BaSrZrPbO6 (Pmmm)

BaSrZrPbO6 was derived from Ba2ZrTiO6 (P4/mmm; itself made from BaTiO3 by substitution) by replacing 50% of the Ba by Sr in an ordered pattern, then replacing Ti by Pb.

Method
PBEsol: plane-wave DFT (VASP), gave the structure
HSE03: hybrid DFT (our DFT code), at the PBEsol geometry
SevenNet-0: machine-learned potential, relaxed for itself

Computing times, on virtual CPUs of a shared Intel Xeon (Granite Rapids) server
Method | k-points | One run
PBEsol (VASP) | 4×4×6 | not given
r2SCAN (our DFT code) | 4×4×6 | 36 s on 1 CPU
HSE03 (our DFT code) | 3×3×3 | 99 s on 1 CPU
SevenNet-0 | n/a | under 1 s on 1 CPU
One run is the wall time to compute the 10-atom cell from scratch, at fixed geometry with those k-points, plus any analysis of its bands, orbitals and charges, which differs between methods.

A machine-learned potential finds that this structure, once disturbed, distorts and gains at least 33 meV per atom. The HSE03 k-mesh misses a band edge, which was reached by a step of 0.77 eV along the PBEsol bands. Spin-orbit coupling is left out of the properties listed below, though the crystal holds Pb.

Structure
The crystal is orthorhombic (Pmmm). Its primitive cell in extended XYZ format, in Å:
10
Lattice="-5.9203 0 0 0 -5.9542 0 0 0 4.2174" pbc="T T T"
O -1.487 -1.538 0
O -4.433 -1.538 0
O 0 0 2.109
O -4.433 -4.417 0
O -1.487 -4.417 0
O -2.96 -2.977 2.109
Pb 0 0 0
Zr -2.96 -2.977 0
Sr 0 -2.977 2.109
Ba -2.96 0 2.109

Properties
Property | Method and value
Band gap (eV) | PBEsol gives 1.65, HSE03 gives 2.88
Formation energy (eV/atom) | PBEsol gives −2.567, SevenNet-0 gives −2.467
Volume per atom (Å³) | PBEsol gives 14.87, SevenNet-0 gives 15.59
Harmonic-mean electron mass (m_e) | PBEsol gives 0.306
Highest TO phonon at Γ (cm⁻¹) | SevenNet-0 gives 715

In PBEsol the gap is indirect; the valence edge is mainly O p; the conduction edge is mainly Pb s, O p and Zr d.

Stability
At 0 K, PBEsol in our DFT code finds it unstable, with imaginary vibration at the zone centre (down to 136i cm⁻¹).